Crystal record: IrPdAl4 (C2/m)

This crystal was derived from IrRhAl4 (C2/m) by replacing Rh by Pd.

How was it computed?
r2SCAN: meta-GGA DFT (our DFT code), gave the structure
PBEsol: plane-wave DFT (our DFT code), relaxed for itself

Computing times, on virtual CPUs of a shared AMD EPYC server
Method | k-points | One run
r2SCAN (our DFT code) | 11×11×7 | 73 s on 1 CPU
PBEsol (our DFT code) | 11×11×7 | 44 s on 1 CPU
MS0 (VASP) | 11×11×7 | not given
r2SCAN+SOC (our DFT code) | 11×11×7 | 76 s on 8 CPUs
PBEsol+DMFT (w2dynamics) | 10×10×6 | not given
One run is the wall time to compute the 6-atom cell from scratch, at fixed geometry with those k-points, plus any analysis of its bands, orbitals and charges, which differs between methods. DMFT's k-points and times are for primitive cells, which can have fewer atoms, and one run covers its bands and all the iterations of its loop.

A machine-learned potential finds that this structure, once disturbed, distorts and gains at least 16 meV per atom. The plasma energy is the unscreened one, from the bands' slopes on the Fermi surface, which was sampled on a fine grid of its own, and not on the k-mesh. It is not the plasmon's energy, which is shifted by transitions between bands. Among metals that have been measured, Drude fits to optical data mostly come within 10% of such values for simple and noble metals. They are up to about 40% lower for transition metals and their compounds, and lower still for strongly correlated ones. The mean over directions is a root mean square. Spin-orbit coupling can matter with Ir: in tests on metals with 5d elements, it lowered the plasma energy by 5% typically and 17% at most. The product ρλ of resistivity and mean free path follows from the Fermi surface alone, which was sampled on a fine grid of its own, and not on the k-mesh. It assumes one mean free path λ for all electrons, and gives neither ρ nor λ by itself. The smaller it is, the less resistivity a thin film's or wire's surfaces add. As a guide to real films it is rough: among metals that have been measured, fits to resistivity against thickness match it for some, and are larger for most, at times tenfold. The mean over directions is a harmonic one. Spin-orbit coupling can matter with Ir: in tests on W and Pt, it raised ρλ by 10 to 25%.

Where are the atoms?
Monoclinic, C2/m (No. 12), with a = 8.587 Å, b = 3.581 Å, c = 5.983 Å, β = 110.3°
Al 4i (0.336, 0, 0.664), 4i (0.340, 0, 0.174)
Pd 2a (0, 0, 0)
Ir 2c (0, 0, 1/2)

What does the calculation predict?
Formation energy (eV/atom): r2SCAN gives −0.692, PBEsol gives −0.654
Volume per atom (Å³): r2SCAN gives 14.37, PBEsol gives 14.33
Drude plasma energy (mean over directions), in eV: r2SCAN gives 4.30, PBEsol gives 4.24
Resistivity times mean free path, ρλ (mean over directions), in 10⁻¹⁶ Ω m²: r2SCAN gives 20.3, PBEsol gives 19.3

It has no band gap in r2SCAN. Local-orbital optB88-vdW in the program CP2K has no result, as it relaxes the crystal to another structure. The hybrid HISS in our DFT code has no result, as it relaxes the crystal to another structure. Dynamical mean-field theory (PBEsol+DMFT in w2dynamics; U = 5.1 eV and J = 0.7 eV on Pd d) describes the paramagnet at 600 K. Such results depend on U and J. The paramagnet is a Fermi liquid. It has a mass enhancement of 1.0 and no large unscreened d moment.

What is known of its stability?
At 0 K, PBEsol finds no imaginary vibration at the zone centre, though the machine-learned potential MACE-MPA-0 finds it unstable, with imaginary vibration in a supercell of 48 atoms (down to 33i cm⁻¹).